CuGeF6 (P-1)

The starting structure is a calculated one, made by putting other elements into a structure from the Materials Project or the Crystallography Open Database and relaxing it with the learned potential PET-OMat.

Structure relaxed by HSE06 in the program VASP. Also run on that structure: PBEsol+SOC (VASP). Relaxed separately: r2SCAN (VASP).

Computing times, on virtual CPUs of a shared Intel Xeon server
Method | k-points | One run
HSE06 (VASP) | 3×3×3 | not given
r2SCAN (VASP) | 6×7×6 | not given
PBEsol+SOC (VASP) | 6×7×6 | not given
r2SCAN0 (VASP) | 3×4×3 | not given
PBEsol+DMFT (w2dynamics) | 8×8×8 | 8.8 min on 8 CPUs
One run is the wall time to compute the 8-atom cell from scratch, at fixed geometry with those k-points, plus any analysis of its bands, orbitals and charges, which differs between methods. Semilocal runs correct the energies, forces and stresses of HSE06 (VASP) for a coarse k-mesh, and a single run's time leaves them out. DMFT's k-points and times are for primitive cells, which can have fewer atoms, and one run covers its bands and all the iterations of its loop.

The HSE06 k-mesh is coarse, which can put its gap about 0.05 eV off. The spins were started parallel, and another order may lie lower.

Property | HSE06 | r2SCAN | PBEsol+SOC
Band gap (eV) | 4.49 | 1.04 | 0.13
Formation energy (eV/atom) | −2.298 | −2.341 | n/a
Spin moment per atom (μB) | 0.12 | 0.12 | 0.12
Volume per atom (Å³) | 12.50 | 11.61 | n/a

In HSE06 the valence edge is mainly Cu d. r2SCAN0 typically makes a semiconductor's gap 0.7 eV too wide. The hybrid r2SCAN0 in the program VASP disagrees on the band gap, giving 6.15 eV. Dynamical mean-field theory (PBEsol+DMFT in w2dynamics; U = 9.4 eV and J = 0.98 eV on Cu d; a static U of 12 eV on F p) describes the paramagnet at 600 K. Such results depend on U and J, and a gap is typically 0.6 eV off. The paramagnet is an insulator, whose states are 80% Cu d just below the gap and 94% just above. It has a gap of about 5.7 eV and unscreened d moments of up to 1.0 μB.

At 0 K, BEEF-vdW in the program VASP finds no imaginary vibration at the zone centre.

The crystal is triclinic (P-1). Its primitive cell in POSCAR format:
CuGeF6
1.0
2.3697 -4.394 -0.003
5.1332 -0.001 0.012
2.4123 1.2842 4.4432
F Cu Ge
6 1 1
Direct
0.1574 0.1034 0.2576
0.8426 0.8966 0.7424
0.2585 0.1067 0.7403
0.7415 0.8933 0.2597
0.392 0.4371 0.2791
0.608 0.5629 0.7209
0 0 0
0.5 0 0.5

Cu has 6 F at 1.94 to 2.24 Å; Ge has 6 F at 1.76 to 1.82 Å.